Lu2Fe3NiB4C2 (C222)

This crystal was built from LuNi2B2C (I4/mmm) by replacing 75% of the Ni by Fe in an ordered pattern.

How was it computed?
Structure relaxed by LDA in the program VASP. Relaxed separately: the machine-learned potential PET-OMat-S.

Computing times, on virtual CPUs of a shared server
Method | k-points | One run
LDA (VASP) | 6×7×7 | 3.4 min on 6 CPUs
PET-OMat-S | n/a | under 1 s on 1 CPU
One run is the wall time to compute the 12-atom cell from scratch, at fixed geometry with those k-points, plus any analysis of its bands, orbitals and charges, which differs between methods.

The density of states is a broadened average over interpolated bands, and can be 20% or more from the value at the Fermi level itself. The formation energy's elemental references include diamond-cubic C. Bulk Lu2Fe3NiB4C2 was computed with parallel spins. At its relaxed geometry under LDA, one antiparallel start ends about 65 meV per magnetic atom higher, and no other order was tried.

What does the calculation predict?
Formation energy (eV/atom): LDA gives −0.455, PET-OMat-S gives −0.428
Spin moment per atom (μB): LDA gives 0.30
Volume per atom (Å³): LDA gives 10.12, PET-OMat-S gives 10.69
Bulk modulus (GPa): PET-OMat-S gives 180
Density of states within 0.4 eV of E_F (states/eV per atom): LDA gives 0.60

It has no band gap in LDA, and the states at the Fermi level are mainly Fe d. LDA in the program GPAW has no result, as it didn't converge within the allowed steps.

What is known of its stability?
At 0 K, PET-OMat-S finds no imaginary vibration in a supercell of 48 atoms. Its LDA energy of mixing from LuNi2B2C and LuFe2B2C in the I4/mmm structure is +10 meV/atom.

Where are the atoms?
The crystal is orthorhombic, C222 (No. 21), with a = 4.769 Å, b = 10.672 Å, c = 4.771 Å. Its sites are B 8l (0.249, 0.1111, 0.250); C 4k (1/4, 1/4, 0.254); Fe 2a (0, 0, 0), 2c (0, 1/2, 1/2), 2b (0, 1/2, 0); Ni 2d (0, 0, 1/2); Lu 4k (1/4, 3/4, 0.246).